Relaxed structures: Al4Te2SeS

Biaxial strain was applied to Al4Te2SeS in the (0001) plane. Positive strain is tensile. The atoms and the rest of the lattice relaxed, so that the only stress is the imposed one.

Al4Te2SeS (P3m1), -3% biaxial strain in the (0001) plane, relaxed in PBE+D3(BJ) (VASP):
{"group": "P3m1", "cell": {"a": 3.74, "c": 16.783}, "sites": [["Al", "1a", 0, 0, 0.1719], ["Al", "1a", 0, 0, 0.3241], ["Al", "1c", "2/3", "1/3", 0.6648], ["Al", "1c", "2/3", "1/3", 0.8171], ["S", "1a", 0, 0, 0.6066], ["Se", "1c", "2/3", "1/3", 0.1021], ["Te", "1a", 0, 0, 0.9032], ["Te", "1c", "2/3", "1/3", 0.4101]]}

Al4Te2SeS (P3m1), -1.5% biaxial strain in the (0001) plane, relaxed in PBE+D3(BJ) (VASP):
{"group": "P3m1", "cell": {"a": 3.798, "c": 16.658}, "sites": [["Al", "1a", 0, 0, 0.1715], ["Al", "1a", 0, 0, 0.3247], ["Al", "1c", "2/3", "1/3", 0.6641], ["Al", "1c", "2/3", "1/3", 0.8174], ["S", "1a", 0, 0, 0.6073], ["Se", "1c", "2/3", "1/3", 0.1028], ["Te", "1a", 0, 0, 0.9025], ["Te", "1c", "2/3", "1/3", 0.4097]]}

Al4Te2SeS (P3m1), +1.5% biaxial strain in the (0001) plane, relaxed in PBE+D3(BJ) (VASP):
{"group": "P3m1", "cell": {"a": 3.914, "c": 16.375}, "sites": [["Al", "1a", 0, 0, 0.1705], ["Al", "1a", 0, 0, 0.3263], ["Al", "1c", "2/3", "1/3", 0.6622], ["Al", "1c", "2/3", "1/3", 0.8181], ["S", "1a", 0, 0, 0.6084], ["Se", "1c", "2/3", "1/3", 0.1041], ["Te", "1a", 0, 0, 0.9011], ["Te", "1c", "2/3", "1/3", 0.4093]]}

Al4Te2SeS (P3m1), +3% biaxial strain in the (0001) plane, relaxed in PBE+D3(BJ) (VASP):
{"group": "P3m1", "cell": {"a": 3.972, "c": 16.21}, "sites": [["Al", "1a", 0, 0, 0.17], ["Al", "1a", 0, 0, 0.3274], ["Al", "1c", "2/3", "1/3", 0.6609], ["Al", "1c", "2/3", "1/3", 0.8183], ["S", "1a", 0, 0, 0.6088], ["Se", "1c", "2/3", "1/3", 0.1048], ["Te", "1a", 0, 0, 0.9004], ["Te", "1c", "2/3", "1/3", 0.4094]]}

Al4Te2SeS (P3m1), +3% biaxial strain in the (0001) plane, other dimensions held, relaxed in PBE+D3(BJ) (VASP):
{"group": "P3m1", "cell": {"a": 3.972, "c": 16.523}, "sites": [["Al", "1a", 0, 0, 0.1712], ["Al", "1a", 0, 0, 0.326], ["Al", "1c", "2/3", "1/3", 0.6625], ["Al", "1c", "2/3", "1/3", 0.8175], ["S", "1a", 0, 0, 0.6108], ["Se", "1c", "2/3", "1/3", 0.1068], ["Te", "1a", 0, 0, 0.8983], ["Te", "1c", "2/3", "1/3", 0.4069]]}
